Relaxed structures: Co5Ag3

One point defect at a time was put into Co5Ag3: Co vacancy (site 2 of 3); C interstitial. The perfect cell has 32 atoms. Its lattice was held, and the atoms relaxed.

Co5Ag3 (P2/m), spin-polarized, relaxed in PBEsol:
{"group": "P2/m", "cell": {"a": 4.577, "b": 2.631, "c": 8.6, "beta": 90.1}, "sites": [["Ag", "1a", 0, 0, 0], ["Ag", "1e", 0.5, 0.5, 0], ["Ag", "1h", 0.5, 0.5, 0.5], ["Co", "1c", 0, 0, 0.5], ["Co", "2m", 0.3159, 0, 0.7417], ["Co", "2n", 0.1422, 0.5, 0.2683]]}

A neutral Co vacancy (site 2 of 3) in Co5Ag3 (P2/m), 32-atom cell, spin-polarized, relaxed in PBEsol:
{"group": "C2/m", "cell": {"a": 9.154, "b": 10.525, "c": 9.735, "beta": 117.94}, "sites": [["Ag", "4e", 0.25, 0.25, 0], ["Ag", "4g", 0, 0.1257, 0], ["Ag", "4g", 0, 0.3756, 0], ["Ag", "4i", 0.2472, 0.5, 0.9937], ["Ag", "8j", 0.2355, 0.1237, 0.5007], ["Co", "2d", 0, 0.5, 0.5], ["Co", "4h", 0, 0.2638, 0.5], ["Co", "4i", 0.0371, 0, 0.2521], ["Co", "4i", 0.0388, 0.5, 0.2628], ["Co", "8j", 0.0381, 0.2529, 0.2594], ["Co", "8j", 0.1818, 0.1236, 0.7354], ["Co", "8j", 0.1921, 0.375, 0.7293]]}

A neutral C interstitial in Co5Ag3 (P2/m), 32-atom cell, spin-polarized, relaxed in PBEsol:
33
Lattice="-4.577 5.2625 0.0041 -4.577 -5.2625 0.0041 4.5692 0 8.5961" pbc="T T T"
C -7.541 0 1.822
Co -1.501 -2.603 2.179
Co -5.831 0 2.217
Co -1.616 0 2.178
Co -1.501 2.603 2.179
Co -4.073 -3.939 2.334
Co -3.872 -1.39 2.304
Co -3.872 1.39 2.304
Co -4.073 3.939 2.334
Ag -2.295 -3.948 4.252
Co -4.574 -2.587 4.325
Ag -2.262 -1.321 4.304
Co -4.539 0 4.309
Ag -2.262 1.321 4.304
Co -4.574 2.587 4.325
Ag -2.295 3.948 4.252
Co -0.01 0 4.38
Co -0.678 -3.952 6.267
Co -3.148 -2.638 6.349
Co -0.65 -1.33 6.297
Co -3.167 0 6.342
Co 1.452 0 6.335
Co -0.65 1.33 6.297
Co -3.148 2.638 6.349
Co -0.678 3.952 6.267
Ag -2.274 -1.318 8.526
Ag 2.292 -1.322 8.532
Ag -2.274 1.318 8.526
Ag 2.292 1.322 8.532
Ag 0.007 -2.633 8.595
Ag -4.596 0 8.563
Ag 0.029 0 8.576
Ag 0.007 2.633 8.595
